Ag2PdF4 (Immm)

Ag2PdF4 was modelled from K2PdF4 (C2/m) by replacing K by Na, then replacing Na by Ag.

How was it computed?
We optimised the atoms and lattice with plane-wave r2SCAN in our DFT code, keeping the symmetry. We then ran the hybrid HSE06 (our DFT code) on the result. For comparison we relaxed it with PBEsol (our DFT code).

Computing times, on virtual CPUs of a shared AMD EPYC server
Method | k-points | One run
r2SCAN (our DFT code) | 8×8×8 | 59 s on 1 CPU
PBEsol (our DFT code) | 8×8×8 | 36 s on 1 CPU
mBJ (VASP) | 8×8×8 | not given
mTASK (VASP) | 8×8×8 | not given
HSE06 (our DFT code) | 4×4×4 | 48 s on 1 CPU
HSEsol (VASP) | 4×4×4 | not given
One run is the wall time to compute the 7-atom cell from scratch, at fixed geometry with those k-points, plus any analysis of its bands, orbitals and charges, which differs between methods.

Where are the atoms?
The crystal is orthorhombic (Immm). Its primitive cell in POSCAR format:
Ag2PdF4
1.0
5.335 -2.9355 -0.7808
5.335 2.9355 -0.7808
-0.7143 0 3.5595
F Ag Pd
4 2 1
Direct
0.9003 0.3751 0.1377
0.0997 0.6249 0.8623
0.6249 0.0997 0.8623
0.3751 0.9003 0.1377
0.3526 0.3526 0.3526
0.6474 0.6474 0.6474
0 0 0

Pd has 4 F at 1.97 Å.

What is known of its stability?
At 0 K, r2SCAN finds no imaginary vibration at the zone centre, though local-orbital AM05 in the program SIESTA finds almost no stiffness against one strain.

What does the calculation predict?
Property | r2SCAN | HSE06 | PBEsol
Band gap (eV) | 1.34 | 2.81 | 0.75
Formation energy (eV/atom) | −1.271 | n/a | −0.990
Volume per atom (Å³) | 15.46 | n/a | 15.25
Mean static permittivity | 6.6 | n/a | n/a
Bulk modulus (GPa) | n/a | n/a | 58
Harmonic-mean electron mass (m_e) | 0.641 | n/a | 0.669

In r2SCAN the gap is nearly direct; the valence edge is mainly Ag d, Pd d and F p. PBEsol+DMFT in the program w2dynamics has no result, as its Monte Carlo chains stayed in different states.